Relaxed structures: PtPd4Bi

In PtPd4Bi, a fraction x of the Pt atoms was replaced by Ni. Every composition used one cell of 12 atoms with 2 of these sites, and the atoms and the lattice relaxed.

PtPd4Bi (C2/m), relaxed in optB86b-vdW (VASP):
{"group": "C2/m", "cell": {"a": 4.932, "b": 8.614, "c": 4.896, "beta": 107.98}, "sites": [["Bi", "2d", 0, 0.5, 0.5], ["Pd", "4g", 0, 0.3283, 0], ["Pd", "4h", 0, 0.1646, 0.5], ["Pt", "2a", 0, 0, 0]]}

PtPd4Bi (C2/m), relaxed in BEEF-vdW (VASP):
{"group": "C2/m", "cell": {"a": 5.027, "b": 8.754, "c": 4.989, "beta": 108.42}, "sites": [["Bi", "2d", 0, 0.5, 0.5], ["Pd", "4g", 0, 0.3286, 0], ["Pd", "4h", 0, 0.1646, 0.5], ["Pt", "2a", 0, 0, 0]]}

PtPd4Bi (C2/m), relaxed in HSE06 (our DFT code):
{"group": "C2/m", "cell": {"a": 4.932, "b": 8.572, "c": 4.888, "beta": 108.59}, "sites": [["Bi", "2d", 0, 0.5, 0.5], ["Pd", "4g", 0, 0.3308, 0], ["Pd", "4h", 0, 0.1649, 0.5], ["Pt", "2a", 0, 0, 0]]}

NiPtPd8Bi2 (C2/m), relaxed in PBEsol (our DFT code):
{"group": "C2/m", "cell": {"a": 9.277, "b": 8.499, "c": 4.869, "beta": 100.73}, "sites": [["Bi", "4i", 0.2462, 0, 0.7554], ["Ni", "2a", 0, 0, 0], ["Pd", "4g", 0, 0.3253, 0], ["Pd", "4h", 0, 0.169, 0.5], ["Pd", "8j", 0.247, 0.1632, 0.2496], ["Pt", "2d", 0, 0.5, 0.5]]}

NiPtPd8Bi2 (C2/m), relaxed in optB86b-vdW (VASP):
{"group": "C2/m", "cell": {"a": 9.357, "b": 8.575, "c": 4.91, "beta": 100.78}, "sites": [["Bi", "4i", 0.2463, 0, 0.7554], ["Ni", "2a", 0, 0, 0], ["Pd", "4g", 0, 0.325, 0], ["Pd", "4h", 0, 0.1691, 0.5], ["Pd", "8j", 0.2469, 0.1632, 0.2496], ["Pt", "2d", 0, 0.5, 0.5]]}

NiPtPd8Bi2 (C2/m), relaxed in BEEF-vdW (VASP):
{"group": "C2/m", "cell": {"a": 9.52, "b": 8.715, "c": 5.001, "beta": 100.64}, "sites": [["Bi", "4i", 0.2471, 0, 0.7547], ["Ni", "2a", 0, 0, 0], ["Pd", "4g", 0, 0.3251, 0], ["Pd", "4h", 0, 0.1684, 0.5], ["Pd", "8j", 0.247, 0.1631, 0.2492], ["Pt", "2d", 0, 0.5, 0.5]]}

NiPtPd8Bi2 (C2/m), relaxed in HSE06 (our DFT code):
{"group": "C2/m", "cell": {"a": 9.314, "b": 8.565, "c": 4.888, "beta": 100.71}, "sites": [["Bi", "4i", 0.2464, 0, 0.7549], ["Ni", "2a", 0, 0, 0], ["Pd", "4g", 0, 0.3282, 0], ["Pd", "4h", 0, 0.1667, 0.5], ["Pd", "8j", 0.2471, 0.1633, 0.2491], ["Pt", "2d", 0, 0.5, 0.5]]}

NiPd4Bi (C2/m), relaxed in r2SCAN (our DFT code):
{"group": "C2/m", "cell": {"a": 4.856, "b": 8.594, "c": 4.78, "beta": 108.99}, "sites": [["Bi", "2d", 0, 0.5, 0.5], ["Ni", "2a", 0, 0, 0], ["Pd", "4g", 0, 0.3293, 0], ["Pd", "4h", 0, 0.1611, 0.5]]}

NiPd4Bi (C2/m), relaxed in PBEsol (our DFT code):
{"group": "C2/m", "cell": {"a": 4.827, "b": 8.514, "c": 4.753, "beta": 109.18}, "sites": [["Bi", "2d", 0, 0.5, 0.5], ["Ni", "2a", 0, 0, 0], ["Pd", "4g", 0, 0.3287, 0], ["Pd", "4h", 0, 0.1615, 0.5]]}

NiPd4Bi (C2/m), relaxed in BEEF-vdW (VASP):
{"group": "C2/m", "cell": {"a": 4.958, "b": 8.723, "c": 4.886, "beta": 109.2}, "sites": [["Bi", "2d", 0, 0.5, 0.5], ["Ni", "2a", 0, 0, 0], ["Pd", "4g", 0, 0.3289, 0], ["Pd", "4h", 0, 0.1615, 0.5]]}

NiPd4Bi (C2/m), relaxed in HSE06 (our DFT code):
{"group": "C2/m", "cell": {"a": 4.741, "b": 8.822, "c": 4.684, "beta": 106.52}, "sites": [["Bi", "2d", 0, 0.5, 0.5], ["Ni", "2a", 0, 0, 0], ["Pd", "4g", 0, 0.3336, 0], ["Pd", "4h", 0, 0.1601, 0.5]]}
